Crystal record: VTa3CN3 (P3m1)

VTa3CN3 was modelled from VW3CN3 (P3m1; itself made from WN by substitution) by replacing W by Ta.

Our DFT code relaxed the cell in PBEsol, with our DFT code's soft PAW datasets, plane waves to 420 eV, Gaussian smearing of 0.1 eV. A copy was also relaxed with the hybrid HSE06 (our DFT code).

Computing times, on virtual CPUs of a shared AMD EPYC server
Method | k-points | One run
PBEsol (our DFT code) | 16×16×4 | 60 s on 1 CPU
r2SCAN (our DFT code) | 16×16×4 | 91 s on 1 CPU
HSE06 (our DFT code) | 13×13×3 | 86 s on 4 CPUs
PBEsol+DMFT (w2dynamics) | 20×20×4 | not given
One run is the wall time to compute the 8-atom cell from scratch, at fixed geometry with those k-points, plus any analysis of its bands, orbitals and charges, which differs between methods. DMFT's k-points and times are for primitive cells, which can have fewer atoms, and one run covers its bands and all the iterations of its loop.

The formation energy's elemental references include diamond-cubic C. The resistivity is only the part that phonons cause in a perfect, ordered crystal, by the Boltzmann equation with harmonic phonons and no thermal expansion. In tests, half of 74 compounds measured 1.1 to 2 times r2SCAN's value, or 1.2 to 2.1 times PBEsol's, in part from their defects. A quarter measured more, carbides often several times as much, and a few about a third less than was computed. Spin-orbit coupling is left out, and can matter with Ta: in tests with Ta, W, Re, Ir and Pt, leaving it out put the resistivity 4 to 36% low. The mean over directions is the inverse of the mean conductivity, and is near a polycrystal's value. HSE06 tends to make a metal's bands too wide and its moments too large, so a GGA is often nearer to measurement.

The crystal is trigonal, P3m1 (No. 156), with a = 2.908 Å, c = 11.215 Å. Its sites are C 1a (0, 0, 0.2392); N 1a (0, 0, 0.0062), 1a (0, 0, 0.4995), 1a (0, 0, 0.7533); V 1b (1/3, 2/3, 0.1263); Ta 1b (1/3, 2/3, 0.3676), 1b (1/3, 2/3, 0.6255), 1b (1/3, 2/3, 0.8823).

Property | PBEsol | HSE06
Formation energy (eV/atom) | −1.051 | −1.008
Volume per atom (Å³) | 10.27 | 10.30
Resistivity from phonons at 300 K (mean over directions), in μΩ cm | 26.5 | n/a
Bulk modulus (GPa) | 339 | n/a

It has no band gap in PBEsol, and the states at the Fermi level are mainly Ta d and V d. It has none in HSE06 either. VdW-DF2 in the program VASP disagrees on the volume per atom, giving 11.22 Å³. Dynamical mean-field theory (PBEsol+DMFT in w2dynamics; U = 5.8 eV and J = 0.64 eV on V d; a static U of 6 eV on N p) describes the paramagnet at 600 K. Such results depend on U and J, and some true Mott insulators stay metals. The paramagnet is a Fermi liquid. It has a mass enhancement of 1.1 and no large unscreened d moment.

At 0 K, PBEsol finds no imaginary vibration in a supercell of 400 atoms.